Trigonal ZrVPt4Ga2 from first principles

This crystal was modelled from TiPt2Ga (P63/mmc) by replacing Ti by Zr, then making a 2 + 2 superlattice of Zr and V (0001) planes (on the ordered crystal's own axes).

How was it computed?
PBEsol: plane-wave DFT (VASP), gave the structure
HSE06: hybrid DFT (our DFT code), at the PBEsol geometry
PET-OMat-S: machine-learned potential, relaxed for itself
mBEEF: meta-GGA DFT (VASP), at the PBEsol geometry

Computing times, on virtual CPUs of a shared AMD EPYC server
Method | k-points | One run
PBEsol (VASP) | 9×9×2 | not given
mBEEF (VASP) | 9×9×2 | not given
r2SCAN (our DFT code) | 9×9×2 | 52 s on 1 CPU
HSE06 (our DFT code) | 9×9×2 | 76 s on 12 CPUs
HSE03 (our DFT code) | 9×9×2 | 56 s on 12 CPUs
PET-OMat-S | n/a | under 1 s on 1 CPU
One run is the wall time to compute the 16-atom cell from scratch, at fixed geometry with those k-points, plus any analysis of its bands, orbitals and charges, which differs between methods.

HSE06 tends to make a metal's bands too wide and its moments too large, so a GGA is often nearer to measurement. mBEEF is a meta-GGA that was fitted to molecules, solids and adsorption together. The density of states is a broadened average over interpolated bands, and can be 20% or more from the value at the Fermi level itself.

Where are the atoms?
Trigonal, P-3m1 (No. 164), with a = 4.228 Å, c = 16.644 Å
V 2d (2/3, 1/3, 0.1222)
Zr 2d (1/3, 2/3, 0.3714)
Ga 2c (0, 0, 0.2374), 1a (0, 0, 0), 1b (0, 0, 1/2)
Pt 2d (1/3, 2/3, 0.0402), 2d (2/3, 1/3, 0.4536), 2d (1/3, 2/3, 0.1975), 2d (2/3, 1/3, 0.2856)

What is known of its stability?
At 0 K, PBEsol in our DFT code finds no imaginary vibration at the zone centre.

What does the calculation predict?
Formation energy (eV/atom): PBEsol gives −0.730, PET-OMat-S gives −0.703
Volume per atom (Å³): PBEsol gives 16.11, PET-OMat-S gives 16.80
Bulk modulus (GPa): PET-OMat-S gives 177
Density of states within 0.4 eV of E_F (states/eV per atom): PBEsol gives 0.58, HSE06 gives 0.31, mBEEF gives 0.51
Shear modulus (GPa): PET-OMat-S gives 42
Debye temperature from elasticity (K): PET-OMat-S gives 234

It has no band gap in PBEsol, and the states at the Fermi level are mainly V d and Pt d. It has none in HSE06 or HSE03 either.